Magnetic moments of Hf3FePd2Ga3 (P-6)

The starting structure is that of Hf3PtPd2Ga3 (P-6), with Pt replaced by Fe.

Method
VASP relaxed the atoms and the lattice in PBE, with PBE PAW potentials (Fe_pv, Ga_d, Pd, Hf_pv), a 520 eV cutoff, Gaussian smearing of 0.1 eV and 4×4×4 k-points along the computed cell's own vectors. The spins are collinear and spin–orbit coupling is left out, so no moment has an orbital part. An atom's moment is the part within a sphere round it, so the atoms' moments needn't add up to the cell's. In a test, a search of spin orders like the one below ended with antiparallel spins for three in four known antiferromagnets, and with parallel ones for seven in eight ferromagnets.

Computing times, on virtual CPUs of a shared server
Method | k-points | Work | Runs | Total CPU time
PBE (VASP) | 4×4×4 | 1 cell of 18 atoms, relaxed | 4 | 81 min
A total includes any relaxation, mostly from another method's geometry, and further runs for band edges, spin states, other properties or references, whose cells and meshes can differ.

The PBE formation energy is against the pure elements, each relaxed by the same method, and has no fitted corrections. In a test on known compounds, such values lay typically 0.05 eV per atom from measured enthalpies, and over 0.18 in one case of ten. It doesn't show whether the crystal is stable against other compounds.

Structure
The crystal is hexagonal, P-6 (No. 174), with a = 7.241 Å, c = 3.304 Å. These and the sites are of the conventional cell, and the computed one has 18 atoms.

Element | Site | Position | Spin moment in PBE (μB)
Fe | 1b | 0, 0, 1/2 | 0.33
Ga | 3k | 0.0561, 0.3915, 1/2 | 0.00
Pd | 1c | 1/3, 2/3, 0 | 0.00
Pd | 1f | 2/3, 1/3, 1/2 | 0.00
Hf | 3j | 0.3077, 0.2545, 0 | −0.03

Results
Property | Method and value
Net spin moment of the 18-atom cell | PBE gives 0.40 μB
Formation energy | PBE gives −0.655 eV/atom
Volume | PBE gives 16.67 Å³ per atom

In PBE the state given has parallel spins, and no gap or one of under 0.1 eV. Its spins started with sizes of 3 μB on Fe. The crystal was first relaxed from a start with parallel spins, and one other pattern of signs was then tried at that geometry. The first state is the one given. The other had no atom with a moment of 0.1 μB or more, with a net moment of 0.00 μB for this cell, and lay 7 meV per atom of Fe above it. So small a difference leaves the true order open. The relaxation kept the symmetry of the atoms and their starting spins. Any distortions of under 0.02 Å were then averaged out.